Crystal record: SnSi3Te8 (C2)

SnSi3Te8 was derived from SnGe3Se8 (C2; itself made from GeSe2 by substitution) by replacing Ge by Si, then replacing Se by Te.

Method
Structure relaxed by HSE06 in our DFT code. Relaxed separately: r2SCAN (our DFT code) and the machine-learned potential MACE-MPA-0.

Computing times, on virtual CPUs of a shared AMD EPYC server
Method | k-points | One run
HSE06 (our DFT code) | 4×4×3 | 1.7 min on 4 CPUs
HSE06 (VASP) | 3×3×2 | not given
r2SCAN (our DFT code) | 4×4×3 | 1.9 min on 1 CPU
revTPSS (VASP) | 4×4×3 | not given
PBE0 (VASP) | 2×2×2 | not given
MACE-MPA-0 | n/a | under 1 s on 1 CPU
One run is the wall time to compute the 12-atom cell from scratch, at fixed geometry with those k-points, plus any analysis of its bands, orbitals and charges, which differs between methods. Semilocal runs correct the energies, forces and stresses of HSE06 (VASP) for a coarse k-mesh, and a single run's time leaves them out.

Spin-orbit coupling is left out of the properties listed below, though the crystal holds Te.

Structure
The crystal is monoclinic (C2). Its primitive cell in extended XYZ format, in Å:
12
Lattice="4.6276 -5.0874 -0.0017 4.6276 5.0874 -0.0017 -0.0035 0 9.2604" pbc="T T T"
Si 4.628 -5.031 -0.002
Si 6.872 2.545 7.019
Si 2.38 2.545 2.238
Te 4.449 -3.773 7.076
Te 7.024 -1.43 4.478
Te 7.058 -1.181 0.113
Te 4.706 1.295 7.046
Te 4.546 1.295 2.211
Te 2.193 -1.181 9.144
Te 2.228 -1.43 4.779
Te 4.802 -3.773 2.181
Sn 4.626 -0.055 4.628

Stability
At 0 K, MACE-MPA-0 finds no imaginary vibration in a supercell of 48 atoms.

Properties
Property | HSE06 | r2SCAN | MACE-MPA-0
Band gap (eV) | 1.52 | 1.06 | n/a
Formation energy (eV/atom) | −0.123 | −0.114 | −0.069
Volume per atom (Å³) | 36.34 | 36.26 | 36.12
Bulk modulus (GPa) | n/a | n/a | 13

In HSE06 the gap is indirect; the valence edge is mainly Te p. PBE0 typically makes a semiconductor's gap 0.5 eV too wide. The hybrid PBE0 in the program VASP disagrees on the band gap, giving 2.22 eV. PBEsol in the program VASP disagrees on the band gap, giving 0.39 eV.